Computed properties of Zr4TiTaN6 (Amm2)

The starting structure is that of ZrN (P6_3/mmc), with 1/6 of the Zr replaced by Ta and 1/6 of the Zr replaced by Ti in one ordered arrangement.

r2SCAN: meta-GGA DFT (VASP), gave the structure
PBEsol: plane-wave DFT (VASP), relaxed for itself
PET-MAD-S 1.6: machine-learned potential, relaxed for itself

Computing times, on virtual CPUs of a shared Intel Xeon server
Method | k-points | One run
r2SCAN (VASP) | 11×6×11 | not given
PBEsol (VASP) | 11×6×11 | not given
PET-MAD-S 1.6 | n/a | under 1 s on 1 CPU
PBEsol+DMFT (w2dynamics) | 12×6×12 | 11 min on 8 CPUs
One run is the wall time to compute the 12-atom cell from scratch, at fixed geometry with those k-points, plus any analysis of its bands, orbitals and charges, which differs between methods. DMFT's k-points and times are for primitive cells, which can have fewer atoms, and one run covers its bands and all the iterations of its loop.

The density of states is a broadened average over interpolated bands, and can be 20% or more from the value at the Fermi level itself.

Formation energy (eV/atom): r2SCAN gives −1.786, PBEsol gives −1.780, PET-MAD-S 1.6 gives −1.833
Volume per atom (Å³): r2SCAN gives 11.40, PBEsol gives 11.15, PET-MAD-S 1.6 gives 11.36
Bulk modulus (GPa): PET-MAD-S 1.6 gives 238
Density of states within 0.4 eV of E_F (states/eV per atom): r2SCAN gives 0.33, PBEsol gives 0.33

It has no band gap in r2SCAN. Dynamical mean-field theory (PBEsol+DMFT in w2dynamics; U = 4.6 eV and J = 0.57 eV on Ti d; a static U of 6 eV on N p) describes the paramagnet at 600 K. Such results depend on U and J, and some true Mott insulators stay metals. The paramagnet is a Fermi liquid. It has a mass enhancement of 1.0 and no large unscreened d moment.

At 0 K, PET-MAD-S 1.6 finds no imaginary vibration in a supercell of 24 atoms.

data_Zr4TiTaN6
_symmetry_space_group_name_H-M 'Amm2'
_symmetry_Int_Tables_number 38
_cell_length_a 5.444
_cell_length_b 3.11
_cell_length_c 16.158
_cell_angle_alpha 90
_cell_angle_beta 90
_cell_angle_gamma 90
loop_
_atom_site_label
_atom_site_fract_x
_atom_site_fract_y
_atom_site_fract_z
N1 0.2541 0 0.9971
N2 0.2576 0 0.6703
N3 0.2608 0 0.3329
Ti1 0.5 0 0.8864
Zr1 0.5 0 0.5544
Zr2 0 0 0.1107
Zr3 0 0 0.7784
Zr4 0 0 0.4434
Ta1 0.5 0 0.2262